Crystal record: LiZrRuP (F-43m)

LiZrRuP was modelled from LiZrRuSb (F-43m) by replacing Sb by P.

r2SCAN: meta-GGA DFT (VASP), gave the structure
HSE06: hybrid DFT (VASP), at the r2SCAN geometry

Computing times, on virtual CPUs of a shared Intel Xeon server
Method | k-points | One run
r2SCAN (VASP) | 8×8×8 | not given
MS2 (GPAW) | 8×8×8 | 50 s on 2 CPUs
TASK (VASP) | 8×8×8 | not given
HSE06 (VASP) | 5×5×5 | not given
DD-r2SCANH (VASP) | 5×5×5 | not given
RPA@r2SCAN (VASP) | n/a | not given
One run is the wall time to compute the 4-atom cell from scratch, at fixed geometry with those k-points, plus any analysis of its bands, orbitals and charges, which differs between methods. One run of DD-r2SCANH (VASP) leaves out the run for its permittivity. The RPA's time for a cell covers about twenty starts of its program, on the primitive cell and several k-meshes, which count as one run.

The formation energy's elemental references include orthorhombic P. A mobility here is the drift mobility that phonons alone allow, with no impurities, defects or alloy disorder; a Hall mobility can be 0.6 to 2 times that. It is from the Boltzmann equation at the r2SCAN geometry, with bands fitted to a separate HSE06 run and spin–orbit coupling added. The phonons and couplings are PBEsol's, as the program for them takes no meta-GGA. The phonons are adjusted to match the speeds of sound and zone-centre vibrations of r2SCAN (VASP), and PBEsol's permittivity is lowered by a rule tuned to measured ones. In tests with r2SCAN the mobility was 0.7 to 1.2 times the highest measured one for the purest crystals (Si, Ge, GaAs and InP). Across 33 crystals this ratio was typically 1.3, as it was with PBEsol, and between 0.8 and 5 in four cases out of five. A change of under about 10% can be numerical.

The crystal is cubic (F-43m). Its primitive cell in JSON:
{"lattice_angstrom": [[0.0, 3.0437, 3.0437], [3.0437, 0.0, 3.0437], [3.0437, 3.0437, 0.0]], "species": ["Li", "Zr", "Ru", "P"], "fractional": [[0.0, 0.0, 0.0], [0.75, 0.75, 0.75], [0.5, 0.5, 0.5], [0.25, 0.25, 0.25]]}

Property | r2SCAN | HSE06
Band gap (eV) | 1.43 | 1.81
Formation energy (eV/atom) | −0.711 | n/a
Volume per atom (Å³) | 14.10 | n/a
Electron mobility at 300 K (mean over directions), in cm²/(V s) | 26.2 | n/a

In r2SCAN the gap is indirect; the valence edge is mainly Ru d. The machine-learned potential SevenNet-0+D3(BJ) disagrees on the formation energy, giving −0.521 eV/atom. All-electron LDA in the program Elk disagrees on the band gap, giving 0.95 eV.

At 0 K, r2SCAN finds no imaginary vibration at the zone centre, though the machine-learned potential SevenNet-0+D3(BJ) finds it unstable against strain. The RPA's numerical error is about 5 meV per atom in a crystal with a clear gap and 15 in one without, or at times three times that, so it doesn't resolve smaller differences. In RPA@r2SCAN (VASP), at the r2SCAN geometry, this crystal's formation energy from the elements is −0.632 eV/atom.